Relaxed structures: In3N2P

One point defect at a time was put into In3N2P: N-on-P antisite; P interstitial; O interstitial. The perfect cell has 36 atoms. Its lattice was held, and the atoms relaxed.

In3N2P (Cc), relaxed in r2SCAN:
{"group": "Cc", "cell": {"a": 11.198, "b": 6.515, "c": 7.058, "beta": 120.81}, "sites": [["In", "4a", 0.0791, 0.4548, 0.4736], ["In", "4a", 0.2752, 0.1088, 0.0198], ["In", "4a", 0.398, 0.3998, 0.5061], ["N", "4a", 0.2898, 0.4201, 0.137], ["N", "4a", 0.4576, 0.0783, 0.6111], ["P", "4a", 0.1203, 0.093, 0.6124]]}

In3N2P (Cc), relaxed in PBEsol:
{"group": "Cc", "cell": {"a": 11.162, "b": 6.492, "c": 7.025, "beta": 120.75}, "sites": [["In", "4a", 0.0791, 0.4549, 0.4732], ["In", "4a", 0.2753, 0.1094, 0.0194], ["In", "4a", 0.3981, 0.3995, 0.507], ["N", "4a", 0.29, 0.4205, 0.1381], ["N", "4a", 0.4575, 0.0779, 0.6109], ["P", "4a", 0.12, 0.0926, 0.6115]]}

In3N2P (Cc), relaxed in r2SCAN+D3(BJ):
{"group": "Cc", "cell": {"a": 11.155, "b": 6.494, "c": 7.027, "beta": 120.77}, "sites": [["In", "4a", 0.0791, 0.4552, 0.473], ["In", "4a", 0.2752, 0.1089, 0.0198], ["In", "4a", 0.3981, 0.3998, 0.5067], ["N", "4a", 0.29, 0.4201, 0.1378], ["N", "4a", 0.4575, 0.0784, 0.6107], ["P", "4a", 0.1201, 0.0934, 0.6119]]}

A neutral N-on-P antisite in In3N2P (Cc), 36-atom cell, relaxed in r2SCAN:
36
Lattice="-3.6737 0 6.0263 7.5241 0 6.1355 5.5989 9.7732 0.0546" pbc="T T T"
In 4.711 6.23 2.964
In 6.739 9.084 2.969
In 2.594 2.603 3.072
N 2.846 0.486 3.644
P -0.905 0.566 3.7
P 4.696 3.855 3.764
N 2.872 7.087 3.822
N 6.52 7.087 3.834
N 0.911 3.778 3.892
In 2.886 0.281 5.866
In 8.508 3.567 5.998
In 2.888 7.079 6.047
In 0.777 3.891 6.132
In 6.382 7.187 6.096
In 6.574 0.523 6.237
In -0.868 0.558 6.216
In 4.928 3.964 6.245
In 10.515 7.204 6.287
P 2.869 2.619 6.795
N 6.666 2.698 6.817
N 1.059 6.055 6.781
N 2.876 9.187 6.802
N 6.595 9.267 6.792
N -0.955 2.664 6.862
P 8.446 5.911 6.877
N 4.656 6.055 6.898
N 10.308 9.257 6.946
In 6.67 2.955 9.022
In 6.69 9.478 8.999
In 4.529 5.872 9.132
In 10.123 9.128 9.165
In 3.104 2.527 9.282
In 8.715 5.826 9.375
N 4.802 3.781 9.816
P 6.614 7.118 9.845
N 2.871 0.489 9.998

A neutral N-on-P antisite in In3N2P (Cc), 36-atom cell, relaxed in PBEsol:
36
Lattice="-3.6558 0 5.9985 7.5053 0 6.1181 5.5805 9.7385 0.0598" pbc="T T T"
In 4.699 6.207 2.958
In 6.719 9.052 2.964
In 2.588 2.592 3.066
N 2.84 0.482 3.633
P -0.901 0.567 3.679
P 4.686 3.837 3.747
N 2.865 7.06 3.809
N 6.501 7.061 3.83
N 0.912 3.762 3.884
In 2.884 0.278 5.844
In 8.488 3.556 5.981
In 2.885 7.054 6.025
In 0.781 3.879 6.116
In 6.366 7.163 6.081
In 6.561 0.522 6.221
In -0.86 0.559 6.187
In 4.919 3.952 6.222
In 10.485 7.179 6.269
P 2.867 2.609 6.767
N -0.944 2.657 6.837
N 6.65 2.691 6.793
N 1.062 6.034 6.755
N 2.872 9.153 6.777
N 6.579 9.238 6.769
P 8.422 5.89 6.859
N 4.646 6.034 6.878
N 10.281 9.226 6.929
In 6.66 2.948 8.989
In 6.678 9.445 8.966
In 4.522 5.851 9.103
In 10.097 9.095 9.139
In 3.106 2.514 9.246
In 8.696 5.802 9.347
N 4.796 3.767 9.78
P 6.601 7.093 9.805
N 2.868 0.485 9.965

A neutral N-on-P antisite in In3N2P (Cc), 36-atom cell, relaxed in r2SCAN+D3(BJ):
36
Lattice="-3.6566 0 6.0004 7.4973 0 6.1141 5.577 9.7413 0.0569" pbc="T T T"
In 4.694 6.211 2.954
In 6.714 9.055 2.96
In 2.584 2.595 3.065
N 2.837 0.485 3.629
P -0.9 0.567 3.683
P 4.679 3.844 3.749
N 2.862 7.065 3.807
N 6.496 7.065 3.824
N 0.908 3.766 3.882
In 2.88 0.277 5.841
In 8.48 3.553 5.974
In 2.88 7.056 6.023
In 0.777 3.879 6.114
In 6.359 7.163 6.075
In 6.552 0.521 6.218
In -0.862 0.557 6.19
In 4.911 3.952 6.223
In 10.475 7.18 6.265
P 2.861 2.606 6.768
N -0.947 2.655 6.837
N 6.643 2.688 6.789
N 1.059 6.034 6.752
N 2.867 9.155 6.775
N 6.572 9.237 6.765
P 8.414 5.888 6.854
N 4.64 6.035 6.874
N 10.27 9.226 6.924
In 6.651 2.948 8.985
In 6.671 9.45 8.962
In 4.514 5.853 9.1
In 10.086 9.099 9.135
In 3.096 2.518 9.246
In 8.685 5.806 9.344
N 4.788 3.769 9.776
P 6.591 7.099 9.804
N 2.862 0.489 9.963

A neutral P interstitial in In3N2P (Cc), 36-atom cell, relaxed in r2SCAN:
37
Lattice="-3.6737 0 6.0263 7.5241 0 6.1355 5.5989 9.7732 0.0546" pbc="T T T"
In 2.606 2.968 2.818
In 4.795 6.229 2.946
In 6.797 9.181 3.213
N 2.88 0.888 3.508
P 4.824 3.847 3.673
N 0.901 3.927 3.743
P -0.791 0.743 3.781
N 2.94 6.969 3.824
N 6.534 7.133 3.912
P 3.602 1.144 5.05
In 8.425 3.6 5.875
In 0.758 3.935 5.932
In 2.924 6.835 5.998
In 6.241 0.684 6.112
In 6.246 7.119 6.111
In -0.649 0.767 6.238
In 4.891 3.969 6.187
In 10.688 7.105 6.36
P 2.792 2.554 6.556
N -0.961 2.864 6.703
In 8.522 9.21 6.661
N 6.608 2.779 6.76
N 1.14 5.905 6.788
P 8.439 5.988 6.793
P 2.836 9.241 6.757
N 4.649 5.96 6.956
N 6.436 9.127 6.979
N 10.544 9.021 7.317
In 6.68 3.042 8.927
In 3.164 2.445 9.129
In 6.68 9.46 9.092
In 4.5 5.885 9.159
In 8.671 5.98 9.266
In 10.339 9.081 9.475
N 4.774 3.778 9.711
N 2.942 0.45 9.888
P 6.566 7.148 9.949

A neutral P interstitial in In3N2P (Cc), 36-atom cell, relaxed in PBEsol:
37
Lattice="-3.6558 0 5.9985 7.5053 0 6.1181 5.5805 9.7385 0.0598" pbc="T T T"
In 2.581 2.956 2.798
In 4.778 6.187 2.949
In 6.789 9.14 3.216
N 2.876 0.883 3.485
P 4.792 3.807 3.678
N 0.892 3.915 3.73
P -0.786 0.737 3.753
N 2.929 6.937 3.812
N 6.507 7.099 3.91
P 3.648 1.194 5.001
In 8.398 3.592 5.854
In 0.762 3.927 5.91
In 2.922 6.811 5.979
In 6.25 0.679 6.112
In 6.239 7.092 6.101
In -0.63 0.772 6.203
In 4.868 3.953 6.184
In 10.663 7.09 6.352
P 2.772 2.533 6.543
In 8.518 9.213 6.596
N 6.591 2.772 6.74
N -0.956 2.86 6.663
P 2.85 9.208 6.736
N 1.146 5.885 6.77
P 8.424 5.968 6.767
N 4.64 5.942 6.943
N 6.438 9.101 6.938
N 10.524 9.004 7.301
In 6.66 3.032 8.899
In 6.673 9.412 9.048
In 3.152 2.421 9.102
In 4.483 5.859 9.135
In 8.641 5.963 9.233
In 10.311 9.043 9.453
N 4.755 3.757 9.672
N 2.936 0.434 9.873
P 6.538 7.116 9.922

A neutral P interstitial in In3N2P (Cc), 36-atom cell, relaxed in r2SCAN+D3(BJ):
37
Lattice="-3.6566 0 6.0004 7.4973 0 6.1141 5.577 9.7413 0.0569" pbc="T T T"
In 2.597 2.964 2.81
In 4.78 6.209 2.937
In 6.779 9.152 3.204
N 2.873 0.888 3.491
P 4.809 3.834 3.662
N 0.899 3.92 3.73
P -0.781 0.746 3.762
N 2.932 6.946 3.81
N 6.509 7.112 3.902
P 3.593 1.139 5.033
In 8.391 3.588 5.852
In 0.756 3.921 5.908
In 2.917 6.814 5.976
In 6.218 0.681 6.094
In 6.216 7.094 6.09
In -0.642 0.769 6.213
In 4.863 3.95 6.168
In 10.658 7.081 6.337
P 2.771 2.532 6.535
In 8.494 9.156 6.625
N 6.581 2.77 6.734
N -0.959 2.858 6.676
P 2.827 9.211 6.729
N 1.144 5.88 6.763
P 8.409 5.972 6.763
N 4.63 5.935 6.936
N 6.411 9.096 6.95
N 10.511 8.991 7.296
In 6.66 3.036 8.891
In 3.159 2.433 9.093
In 4.484 5.866 9.13
In 6.662 9.436 9.053
In 8.64 5.966 9.23
In 10.308 9.054 9.447
N 4.76 3.766 9.672
N 2.938 0.447 9.855
P 6.541 7.131 9.91

A neutral O interstitial in In3N2P (Cc), 36-atom cell, relaxed in r2SCAN:
37
Lattice="-3.6737 0 6.0263 7.5241 0 6.1355 5.5989 9.7732 0.0546" pbc="T T T"
In 4.781 6.188 2.923
In 6.74 9.006 3.056
In 2.675 2.506 3.242
N 2.899 0.326 3.552
P -0.87 0.579 3.678
P 4.801 3.838 3.743
N 2.917 6.989 3.724
N 0.957 3.73 3.906
N 6.55 7.024 3.892
O 3.249 1.977 5.622
In 8.544 9.718 5.773
In 2.927 6.821 5.923
In 8.546 3.543 6.001
In 6.298 0.705 6.129
In 0.702 3.961 6.139
In 6.401 7.21 6.112
In -0.648 0.736 6.161
In 5.077 4.148 6.22
In 10.585 7.219 6.295
P 2.826 9.214 6.64
N 6.678 9.295 6.738
N 6.655 2.779 6.802
P 2.921 3.012 6.812
P 8.485 5.918 6.821
N 1.07 6.042 6.763
N -0.921 2.73 6.938
N 4.728 6.145 6.952
N 10.264 9.244 6.993
In 6.741 9.412 8.912
In 6.726 2.945 9.001
In 3.2 2.491 9.234
In 4.585 5.859 9.184
In 10.145 9.083 9.237
In 8.756 5.741 9.295
N 4.87 3.758 9.83
P 6.7 7.087 9.846
N 2.843 0.489 9.923

A neutral O interstitial in In3N2P (Cc), 36-atom cell, relaxed in PBEsol:
37
Lattice="-3.6558 0 5.9985 7.5053 0 6.1181 5.5805 9.7385 0.0598" pbc="T T T"
In 4.767 6.163 2.911
In 6.711 8.973 3.041
In 2.671 2.501 3.208
N 2.874 0.332 3.547
P -0.881 0.572 3.653
P 4.789 3.82 3.723
N 2.906 6.957 3.711
N 0.961 3.706 3.891
N 6.525 7 3.886
O 3.394 1.955 5.62
In 8.516 9.683 5.764
In 2.92 6.798 5.901
In 8.527 3.535 5.986
In -0.657 0.734 6.127
In 6.247 0.717 6.116
In 0.728 3.922 6.114
In 6.384 7.201 6.096
In 5.081 4.159 6.193
In 10.559 7.183 6.28
P 2.798 9.19 6.603
N 1.077 6.002 6.731
N 6.651 9.28 6.721
N 6.639 2.78 6.78
P 2.953 2.989 6.788
P 8.454 5.902 6.801
N -0.911 2.722 6.91
N 4.716 6.143 6.936
N 10.227 9.194 6.987
In 6.715 9.387 8.887
In 6.711 2.935 8.969
In 3.204 2.478 9.205
In 4.572 5.837 9.155
In 10.102 9.041 9.217
In 8.732 5.715 9.267
N 4.866 3.747 9.8
P 6.681 7.063 9.809
N 2.829 0.485 9.896

A neutral O interstitial in In3N2P (Cc), 36-atom cell, relaxed in r2SCAN+D3(BJ):
37
Lattice="-3.6566 0 6.0004 7.4973 0 6.1141 5.577 9.7413 0.0569" pbc="T T T"
In 4.766 6.171 2.908
In 6.704 8.98 3.041
In 2.672 2.501 3.22
N 2.878 0.329 3.534
P -0.876 0.582 3.659
P 4.789 3.83 3.721
N 2.907 6.964 3.708
N 0.96 3.712 3.894
N 6.523 7.005 3.884
O 3.331 1.958 5.607
In 8.511 9.683 5.749
In 2.917 6.797 5.898
In 8.517 3.532 5.981
In -0.658 0.732 6.134
In 6.252 0.71 6.114
In 0.714 3.929 6.117
In 6.376 7.194 6.094
In 5.063 4.146 6.193
In 10.547 7.189 6.277
P 2.799 9.183 6.607
N 1.071 6.008 6.73
N 6.649 9.275 6.711
N 6.629 2.774 6.775
P 2.93 2.983 6.786
P 8.449 5.897 6.797
N -0.917 2.72 6.915
N 4.709 6.134 6.933
N 10.216 9.204 6.979
In 6.715 9.39 8.877
In 6.706 2.939 8.965
In 3.198 2.48 9.202
In 4.568 5.843 9.154
In 10.099 9.051 9.212
In 8.724 5.72 9.263
N 4.86 3.751 9.795
P 6.676 7.071 9.808
N 2.827 0.489 9.894
